Magnetic moments of Li4Mn3O6F (C2/m)

The starting structure is Materials Project mp-753146.

VASP relaxed the atoms and the lattice in PBE+U, with PBE PAW potentials (Li_sv, O, F, Mn_pv), a 520 eV cutoff, Gaussian smearing of 0.05 eV, U = 3.9 eV on Mn d and 6×6×2 k-points along the computed cell's own vectors. r2SCAN was run once at that geometry, with no U, from the same starting spins. The spins are collinear and spin–orbit coupling is left out, so no moment has an orbital part. An atom's moment is the part within a sphere round it, so the atoms' moments needn't add up to the cell's. In a test, such moments on V to Ni lay typically 0.2 to 0.4 μB from measured ordered moments. In a test, a search of spin orders like the one below ended with antiparallel spins for three in four known antiferromagnets, and with parallel ones for seven in eight ferromagnets.

Computing times, on virtual CPUs of a shared server
Method | k-points | Work | Runs | Total CPU time
PBE+U (VASP) | 6×6×2 | 1 cell of 28 atoms, relaxed | 8 | 5.3 h
r2SCAN (VASP) | 6×6×2 | 1 cell of 28 atoms, fixed geometry | 1 | 1.8 h
A total includes any relaxation, mostly from another method's geometry, and further runs for band edges, spin states, other properties or references, whose cells and meshes can differ.

The PBE+U formation energy is against the pure elements, each relaxed by the same method but with no U on Mn. It includes the fitted corrections of Wang et al. (2021) that the Materials Project uses: −0.687 eV for each O, −0.462 eV for each F and −1.668 eV for each Mn. In a test on known compounds, such values lay typically 0.05 eV per atom from measured enthalpies, and over 0.18 in one case of ten. It doesn't show whether the crystal is stable against other compounds.

Net spin moment of the 28-atom cell: PBE+U gives 0.00 μB, r2SCAN gives 0.00 μB
Formation energy: PBE+U gives −2.275 eV/atom
Volume: PBE+U gives 9.32 Å³ per atom

In PBE+U the state given has antiparallel spins that cancel, and a gap at the computed k-points. Its spins started with sizes of 5 μB on Mn. The cell was doubled to hold this order. The crystal was first relaxed from a start with parallel spins, and two other patterns of signs were then tried at that geometry. The lower lay 41 meV per atom of Mn below the first state, so it was relaxed in its turn and is the one given. The first had parallel spins, with a net moment of 24.00 μB for this cell. An order that wasn't tried may lie lower. The relaxation kept the symmetry of the atoms and their starting spins. Any distortions of under 0.02 Å were then averaged out.

The crystal is monoclinic (C2/m). Its 28-atom cell in JSON:
{"lattice_angstrom": [[0.0, -4.4722, 0.0], [-4.5934, 2.2361, -0.0017], [1.8451, 0.0, -12.6979]], "species": ["Li", "Li", "Li", "Li", "Li", "Li", "Li", "Li", "O", "O", "O", "O", "O", "O", "O", "O", "O", "O", "O", "O", "F", "F", "Mn", "Mn", "Mn", "Mn", "Mn", "Mn"], "fractional": [[0.4276, 0.8551, 0.6452], [0.5724, 0.1449, 0.8548], [0.7185, 0.437, 0.569], [0.2815, 0.563, 0.931], [0.4276, 0.8551, 0.1452], [0.5724, 0.1449, 0.3548], [0.7185, 0.437, 0.069], [0.2815, 0.563, 0.431], [0.2001, 0.4002, 0.5692], [0.7999, 0.5998, 0.9308], [0.9427, 0.8853, 0.6442], [0.0573, 0.1147, 0.8558], [0.6556, 0.3112, 0.7197], [0.3444, 0.6888, 0.7803], [0.2001, 0.4002, 0.0692], [0.7999, 0.5998, 0.4308], [0.9427, 0.8853, 0.1442], [0.0573, 0.1147, 0.3558], [0.6556, 0.3112, 0.2197], [0.3444, 0.6888, 0.2803], [0.5, 0.0, 0.0], [0.5, 0.0, 0.5], [0.0, 0.0, 0.0], [0.1465, 0.2929, 0.7134], [0.8535, 0.7071, 0.7866], [0.0, 0.0, 0.5], [0.1465, 0.2929, 0.2134], [0.8535, 0.7071, 0.2866]]}

Spin moments in μB, in the same order of atoms:
PBE+U: 0.00 0.00 0.00 0.00 0.00 0.00 0.00 0.00 0.01 −0.01 −0.01 0.01 0.07 −0.07 −0.01 0.01 0.01 −0.01 −0.07 0.07 0.05 −0.05 3.89 3.83 −3.83 −3.89 −3.83 3.83
r2SCAN: 0.00 0.00 0.00 0.00 0.00 0.00 0.00 0.00 0.01 −0.01 −0.02 0.02 0.06 −0.06 −0.01 0.01 0.02 −0.02 −0.06 0.06 0.07 −0.07 3.79 3.68 −3.68 −3.79 −3.68 3.68